Crystal record: CaMgSc8Cd2Zn4 (P2/m)

This crystal was modelled from MgSc4AgZn2 (R-3m) by replacing 50% of the Mg by Li in an ordered pattern, then replacing Ag by Cd, then replacing Li by Ca.

VASP relaxed the cell in r2SCAN, with PBE PAW potentials (Mg, Ca_sv, Sc_sv, Zn, Cd), a 520 eV cutoff, Gaussian smearing of 0.1 eV. A copy was also relaxed with PBEsol (VASP) and the machine-learned potential MACE-MPA-0.

Computing times, on virtual CPUs of a shared Intel Xeon server
Method | k-points | One run
r2SCAN (VASP) | 7×4×4 | 6 min on 16 CPUs
PBEsol (VASP) | 7×4×4 | 3.4 min on 12 CPUs
MACE-MPA-0 | n/a | under 1 s on 1 CPU
One run is the wall time to compute the 16-atom cell from scratch, at fixed geometry with those k-points, plus any analysis of its bands, orbitals and charges, which differs between methods.

The density of states is a broadened average over interpolated bands, and can be 20% or more from the value at the Fermi level itself.

The crystal is monoclinic (P2/m). Its primitive cell in extended XYZ format, in Å:
16
Lattice="-2.4525 -4.2479 0 -7.4075 4.2767 0.0353 2.498 -1.4422 -8.117" pbc="T T T"
Ca 0 0 0
Mg -4.93 0.014 0.018
Sc -4.902 2.83 -4.878
Sc -2.465 -1.408 -5.022
Sc -0.007 0.004 -3.204
Sc -4.897 -0.005 -3.06
Sc -0.072 -2.791 -6.947
Sc -2.347 1.355 -6.962
Sc -7.29 1.377 -1.135
Sc -2.563 1.48 -1.12
Zn -4.974 2.871 -1.816
Zn -2.425 -1.432 -1.839
Zn 0.064 -0.037 -6.265
Zn -4.937 0.018 -6.243
Cd 0.023 -2.845 -4.058
Cd -2.455 1.417 -4.041

At 0 K, MACE-MPA-0 finds no imaginary vibration in a supercell of 32 atoms.

Formation energy (eV/atom): r2SCAN gives −0.198, PBEsol gives −0.173, MACE-MPA-0 gives −0.170
Volume per atom (Å³): r2SCAN gives 21.25, PBEsol gives 20.57, MACE-MPA-0 gives 21.41
Bulk modulus (GPa): MACE-MPA-0 gives 54
Density of states within 0.4 eV of E_F (states/eV per atom): r2SCAN gives 0.85, PBEsol gives 1.00

It has no band gap in r2SCAN, and the states at the Fermi level are mainly Sc d.